Relaxed structures: Sn2Si3C4Ge

In Sn2Si3C4Ge, one C atom in 12 (next to 4 Sn) was replaced by N or As. All runs used one cell of 30 atoms, in which the atoms and the lattice relaxed.

Sn2Si3C4Ge (Cm), relaxed in PBEsol:
{"group": "Cm", "cell": {"a": 5.886, "b": 3.398, "c": 14.487, "beta": 97.74}, "sites": [["C", "2a", 0.0943, 0.5, 0.7832], ["C", "2a", 0.2051, 0, 0.6149], ["C", "2a", 0.4002, 0, 0.2009], ["C", "2a", 0.4965, 0.5, 0.9898], ["Ge", "2a", 0.301, 0.5, 0.4021], ["Si", "2a", 0.0515, 0.5, 0.6541], ["Si", "2a", 0.1613, 0, 0.4833], ["Si", "2a", 0.2453, 0.5, 0.2365], ["Sn", "2a", 0.3484, 0, 0.0458], ["Sn", "2a", 0.4464, 0.5, 0.8395]]}

N substituting for C (next to 4 Sn) in Sn2Si3C4Ge (Cm), 1 in 12, relaxed in PBEsol:
30
Lattice="-5.0797 2.9319 -0.0017 5.0805 2.9332 0.0035 -1.7009 -0.982 -14.4134" pbc="T T T"
Sn -1.701 0.976 -13.722
Sn 1.684 0.972 -13.721
Sn -0.005 3.904 -13.72
C -1.7 0.975 -11.503
C 1.686 0.974 -11.502
C -0.004 3.905 -11.501
Si -0.008 -0.005 -10.998
Si -1.699 2.932 -10.998
Si 1.69 2.928 -10.996
Ge -0.007 -0.004 -8.622
Ge -1.696 2.936 -8.619
Ge 1.696 2.928 -8.617
Si -3.39 1.953 -7.446
Si -0.002 1.953 -7.444
Si 3.385 1.954 -7.429
C -3.39 1.954 -5.553
C -0.002 1.952 -5.552
C 3.386 1.955 -5.54
Si -1.694 0.975 -4.994
Si 1.689 0.975 -4.992
Si -0.001 3.911 -4.992
C -1.703 0.981 -3.136
C 1.697 0.98 -3.134
C -0.001 3.899 -3.134
Sn -0.003 -0.002 -2.368
Sn -1.695 2.931 -2.316
Sn 1.692 2.931 -2.314
N 0 0 -0.183
C -1.693 2.932 -0.157
C 1.693 2.932 -0.155

As substituting for C (next to 4 Sn) in Sn2Si3C4Ge (Cm), 1 in 12, relaxed in PBEsol:
30
Lattice="-5.174 2.9857 -0.0019 5.1754 2.988 0.0038 -1.7331 -1.0006 -14.5677" pbc="T T T"
Sn 1.486 0.858 -13.737
Sn -1.732 1.255 -13.739
Sn 0.222 3.846 -13.737
C -1.73 1.016 -11.53
C 1.703 0.983 -11.527
C 0.016 3.967 -11.528
Si -0.013 -0.008 -11.039
Si -1.728 2.995 -11.029
Si 1.731 2.98 -11.027
Ge -0.01 -0.006 -8.676
Ge -1.727 2.991 -8.66
Ge 1.728 2.982 -8.658
Si -3.46 1.993 -7.554
Si -0.003 1.981 -7.552
Si 3.454 1.994 -7.537
C -3.461 1.994 -5.657
C -0.003 1.979 -5.656
C 3.456 1.995 -5.645
Si -1.763 1.014 -5.111
Si 1.757 1.014 -5.108
Si -0.002 3.94 -5.109
C -1.782 1.024 -3.243
C 1.774 1.024 -3.24
C -0.003 3.918 -3.241
Sn -0.005 -0.003 -2.746
Sn -1.728 2.984 -2.358
Sn 1.722 2.985 -2.356
As -0.001 -0.001 -0.219
C -1.724 2.986 -0.169
C 1.725 2.988 -0.167
